Relaxed structures: TaW

Films of TaW with (311) faces were cut to different thicknesses. Each has the bulk's composition, and bare surfaces. The in-plane lattice was held at the bulk's, and all atoms relaxed.

TaW (Fd-3m), relaxed in r2SCAN+rVV10:
{"group": "Fd-3m", "origin": 2, "cell": {"a": 6.431}, "sites": [["Ta", "8a", 0.125, 0.125, 0.125], ["W", "8b", 0.125, 0.125, 0.625]]}

The (311) surface of TaW (Fd-3m), 3.9 Å film, relaxed in r2SCAN:
8
Lattice="4.5597 0 0 -2.2798 7.5614 0 0 0 16.3835" pbc="T T F"
Ta 0 6.931 6.598
W 0 4.248 7.158
W 0 1.522 7.666
Ta 2.28 6.23 7.979
Ta 2.28 3.394 8.404
W 2.28 0.54 8.717
W 0 5.376 9.226
Ta 0 2.692 9.786

The (311) surface of TaW (Fd-3m), 3.9 Å film, relaxed in PBEsol:
8
Lattice="4.5343 0 0 -2.2671 7.5193 0 0 0 16.3835" pbc="T T F"
Ta 0 6.899 6.623
W 0 4.217 7.161
W 0 1.494 7.648
Ta 2.267 6.196 7.995
Ta 2.267 3.374 8.388
W 2.267 0.557 8.735
W 0 5.353 9.223
Ta 0 2.671 9.76

The (311) surface of TaW (Fd-3m), 3.9 Å film, relaxed in r2SCAN+rVV10:
8
Lattice="4.5474 0 0 -2.2737 7.541 0 0 0 16.3835" pbc="T T F"
Ta 0 6.921 6.602
W 0 4.236 7.156
W 0 1.513 7.658
Ta 2.274 6.213 7.982
Ta 2.274 3.384 8.401
W 2.274 0.543 8.726
W 0 5.361 9.228
Ta 0 2.676 9.781

The (311) surface of TaW (Fd-3m), 5.8 Å film, relaxed in r2SCAN:
12
Lattice="4.5597 0 0 -2.2798 7.5614 0 0 0 18.3169" pbc="T T F"
Ta 0 7.376 6.632
W 0 4.221 7.113
W 0 1.401 7.576
Ta 2.28 6.221 7.817
Ta 2.28 3.357 8.325
W 2.28 0.682 9.06
W 0 5.505 9.257
Ta 0 2.829 9.991
Ta 2.28 7.527 10.499
W 2.28 4.785 10.741
W 2.28 1.965 11.204
Ta 0 6.372 11.685

The (311) surface of TaW (Fd-3m), 5.8 Å film, relaxed in PBEsol:
12
Lattice="4.5343 0 0 -2.2671 7.5193 0 0 0 18.3169" pbc="T T F"
Ta 0 7.309 6.655
W 0 4.195 7.12
W 0 1.402 7.579
Ta 2.267 6.185 7.841
Ta 2.267 3.341 8.335
W 2.267 0.68 9.054
W 0 5.472 9.263
Ta 0 2.811 9.982
Ta 2.267 7.487 10.476
W 2.267 4.75 10.738
W 2.267 1.957 11.197
Ta 0 6.362 11.662

The (311) surface of TaW (Fd-3m), 5.8 Å film, relaxed in r2SCAN+rVV10:
12
Lattice="4.5474 0 0 -2.2737 7.541 0 0 0 18.3169" pbc="T T F"
Ta 0 7.361 6.634
W 0 4.214 7.11
W 0 1.402 7.578
Ta 2.274 6.203 7.82
Ta 2.274 3.348 8.326
W 2.274 0.68 9.06
W 0 5.49 9.257
Ta 0 2.822 9.991
Ta 2.274 7.508 10.497
W 2.274 4.768 10.739
W 2.274 1.956 11.207
Ta 0 6.35 11.683

The (311) surface of TaW (Fd-3m), 7.7 Å film, relaxed in r2SCAN:
16
Lattice="4.5597 0 0 -2.2798 7.5614 0 0 0 20.2504" pbc="T T F"
Ta 0 7.319 6.647
W 0 4.333 7.151
W 0 1.446 7.53
Ta 2.28 6.215 7.878
Ta 2.28 3.402 8.3
W 2.28 0.684 8.962
W 0 5.508 9.378
Ta 0 2.767 9.855
Ta 2.28 7.544 10.395
W 2.28 4.803 10.872
W 2.28 2.065 11.288
Ta 0 6.909 11.95
Ta 0 4.096 12.372
W 0 1.304 12.72
W 2.28 5.978 13.099
Ta 2.28 2.992 13.604

The (311) surface of TaW (Fd-3m), 7.7 Å film, relaxed in PBEsol:
16
Lattice="4.5343 0 0 -2.2671 7.5193 0 0 0 20.2504" pbc="T T F"
Ta 0 7.234 6.675
W 0 4.287 7.16
W 0 1.428 7.539
Ta 2.267 6.177 7.905
Ta 2.267 3.392 8.318
W 2.267 0.684 8.964
W 0 5.479 9.383
Ta 0 2.75 9.859
Ta 2.267 7.503 10.392
W 2.267 4.775 10.867
W 2.267 2.05 11.286
Ta 0 6.862 11.933
Ta 0 4.077 12.345
W 0 1.306 12.711
W 2.267 5.966 13.09
Ta 2.267 3.02 13.576

The (311) surface of TaW (Fd-3m), 7.7 Å film, relaxed in r2SCAN+rVV10:
16
Lattice="4.5474 0 0 -2.2737 7.541 0 0 0 20.2504" pbc="T T F"
Ta 0 7.302 6.649
W 0 4.322 7.151
W 0 1.442 7.53
Ta 2.274 6.197 7.882
Ta 2.274 3.393 8.305
W 2.274 0.682 8.966
W 0 5.494 9.381
Ta 0 2.759 9.856
Ta 2.274 7.524 10.395
W 2.274 4.789 10.869
W 2.274 2.06 11.284
Ta 0 6.89 11.946
Ta 0 4.086 12.368
W 0 1.3 12.72
W 2.274 5.961 13.099
Ta 2.274 2.981 13.601
